Computed properties of Mg2HgSe2Te (Cm)

Mg2HgSe2Te was modelled from Cd2HgSe2Te (Cm; itself made from CdSe by substitution) by replacing Cd by Mg.

Structure relaxed by HSE06 in the program VASP. Also run on that structure: the hybrid CAM-B3LYP (VASP). Relaxed separately: r2SCAN (VASP) and the machine-learned potential PET-OMat-S.

Computing times, on virtual CPUs of a shared Intel Xeon server
Method | k-points | One run
HSE06 (VASP) | 4×3×4 | 3.9 min on 8 CPUs
r2SCAN (VASP) | 6×5×6 | 5 min on 2 CPUs
CAM-B3LYP (VASP) | 3×3×3 | 89 s on 4 CPUs
PET-OMat-S | n/a | under 1 s on 1 CPU
One run is the wall time to compute the 6-atom cell from scratch, at fixed geometry with those k-points, plus any analysis of its bands, orbitals and charges, which differs between methods. Semilocal runs correct the energies, forces and stresses of HSE06 (VASP) for a coarse k-mesh, and a single run's time leaves them out.

Spin-orbit coupling is left out of the properties listed below, though the crystal holds Hg and Te. CAM-B3LYP is a long-range-corrected hybrid that was made for molecules, and leaves out a solid's screening. CAM-B3LYP typically makes a semiconductor's gap 2.5 eV too wide. The HSE06 k-mesh is coarse, which can put its gap about 0.05 eV off.

The crystal is monoclinic (Cm). Its primitive cell in POSCAR format:
Mg2HgSe2Te
1.0
0 4.386 0
-2.6314 0 5.5644
4.6153 -2.193 5.5692
Se Mg Te Hg
2 2 1 1
Direct
0.4967 0.7408 0.9934
0.8305 0.4267 0.661
0.6659 0.3612 0.3319
0.3415 0.6404 0.683
0.1707 0.0822 0.3414
0.9946 0.9988 0.9893

Hg has 3 Se at 2.70 and 1 Te at 2.80 Å.

Band gap (eV): HSE06 gives 1.89, r2SCAN gives 1.49, CAM-B3LYP gives 4.54
Formation energy (eV/atom): HSE06 gives −0.934, r2SCAN gives −0.936, PET-OMat-S gives −0.788
Volume per atom (Å³): HSE06 gives 29.49, r2SCAN gives 29.50, PET-OMat-S gives 30.41
Bulk modulus (GPa): PET-OMat-S gives 40
Harmonic-mean electron mass (m_e): r2SCAN gives 0.167

In HSE06 the gap is direct; the valence edge is mainly Te p and Se p.

At 0 K, PET-OMat-S finds no imaginary vibration in a supercell of 24 atoms.